Relaxed structures: Ge4SSe2Te

In Ge4SSe2Te, one Se atom in 8 (site 1 of 2) was replaced by As, Sb or I. All runs used one cell of 32 atoms, in which the atoms and the lattice relaxed.

Ge4SSe2Te (Pm), relaxed in rVV10:
{"group": "Pm", "cell": {"a": 4.604, "b": 3.964, "c": 11.247, "beta": 90.45}, "sites": [["Ge", "1a", 0.6385, 0, 0.3854], ["Ge", "1a", 0.8557, 0, 0.8709], ["Ge", "1b", 0.0798, 0.5, 0.1279], ["Ge", "1b", 0.3912, 0.5, 0.6309], ["S", "1b", 0.5128, 0.5, 0.8434], ["Se", "1a", 0.0126, 0, 0.6464], ["Se", "1b", 0.0099, 0.5, 0.3574], ["Te", "1a", 0.4997, 0, 0.1378]]}

As substituting for Se (site 1 of 2) in Ge4SSe2Te (Pm), 1 in 8, relaxed in rVV10:
32
Lattice="9.1072 0 -0.026 -4.5536 -7.8685 0.013 -4.5241 0 -11.4047" pbc="T T T"
Ge 0.456 -1.932 -9.956
Ge -4.097 -5.936 -9.943
Te 2.325 -3.953 -9.914
Te -2.228 -3.915 -9.901
Te -2.271 0 -9.919
Te 2.383 0 -9.921
Ge 0.337 -5.917 -9.772
Ge -4.216 -1.951 -9.759
Se -4.441 -5.932 -7.362
Se 0.113 -1.936 -7.375
Se 0.181 -5.824 -7.227
Se 4.735 -2.045 -7.24
Ge 2.939 -3.99 -7.055
Ge -1.627 0 -7.104
Ge -1.615 -3.878 -7.042
Ge 3.26 0 -6.355
Ge -2.834 -5.921 -4.208
Ge 1.794 -5.891 -4.239
Ge -2.76 -1.977 -4.226
Ge 1.719 -1.947 -4.221
Se 0.012 -3.931 -4.102
Se 4.565 -3.938 -4.115
Se -0.036 0 -4.078
As 4.664 0 -4.115
S -2.299 -5.902 -1.83
S 2.261 -5.886 -1.83
S 2.255 -1.967 -1.843
S 6.815 -1.983 -1.843
Ge -0.684 -3.94 -1.559
Ge 3.87 -3.929 -1.572
Ge 3.848 0 -1.632
Ge 8.367 0 -1.505

Sb substituting for Se (site 1 of 2) in Ge4SSe2Te (Pm), 1 in 8, relaxed in rVV10:
32
Lattice="9.0386 0 -0.118 -4.5193 -7.9474 0.059 -4.3789 0 -11.4671" pbc="T T T"
Te 2.472 0 -10.135
Ge 0.519 -5.984 -9.975
Te -2.048 -3.959 -9.965
Te 2.472 -3.989 -10.024
Ge 0.564 -1.977 -9.962
Ge -3.955 -5.97 -9.903
Ge -4 -1.964 -9.916
Te -2.043 0 -9.916
Se 4.819 -2.025 -7.467
Se 0.299 -5.923 -7.408
Se 0.314 -1.968 -7.371
Se -4.205 -5.98 -7.312
Ge 3.081 -4.014 -7.176
Ge -1.438 -3.933 -7.117
Ge -1.418 0 -7.071
Ge 3.208 0 -6.999
Ge 1.757 -5.855 -4.285
Sb 4.42 0 -4.32
Se 4.492 -3.998 -4.179
Ge -2.762 -2.093 -4.226
Ge -2.776 -5.997 -4.086
Se -0.027 -3.949 -4.12
Ge 1.743 -1.95 -4.145
Se -0.017 0 -4.102
S 2.215 -5.942 -1.873
S 6.735 -2.005 -1.931
S 2.166 -2.004 -1.753
S -2.353 -5.943 -1.694
Ge 3.817 -3.991 -1.6
Ge 3.729 0 -1.568
Ge 8.283 0 -1.63
Ge -0.702 -3.956 -1.541

I substituting for Se (site 1 of 2) in Ge4SSe2Te (Pm), 1 in 8, relaxed in rVV10:
32
Lattice="9.2202 0 -0.0536 -4.6101 -7.9313 0.0268 -4.5467 0 -11.3296" pbc="T T T"
Ge 0.38 -5.919 -9.959
Ge -4.181 -5.945 -9.903
Ge -4.231 -2.012 -9.932
Ge 0.429 -1.987 -9.93
Te 2.373 0 -9.881
Te -2.252 -3.96 -9.8
Te 2.359 -3.971 -9.827
Te -2.304 0 -9.758
Se 0.086 -5.951 -7.371
Se 4.696 -1.981 -7.398
Se -4.491 -5.938 -7.307
Se 0.12 -1.993 -7.334
Ge 2.956 0 -7.104
Ge -1.625 -3.978 -7.003
Ge 2.985 -3.953 -7.03
Ge -1.541 0 -6.901
Ge 2.087 -5.687 -4.191
Ge -2.523 -2.244 -4.164
Ge 1.821 -1.972 -4.172
Ge -2.789 -5.959 -4.145
Se 0.019 0 -4.062
I 4.719 0 -4.073
Se 0.067 -3.961 -4.01
Se 4.677 -3.971 -4.036
S 2.414 -5.897 -1.799
S 7.024 -2.034 -1.826
S -2.368 -5.929 -1.714
S 2.242 -2.003 -1.741
Ge 8.592 0 -1.56
Ge -0.651 -4.009 -1.42
Ge 3.959 -3.922 -1.447
Ge 3.627 0 -1.067
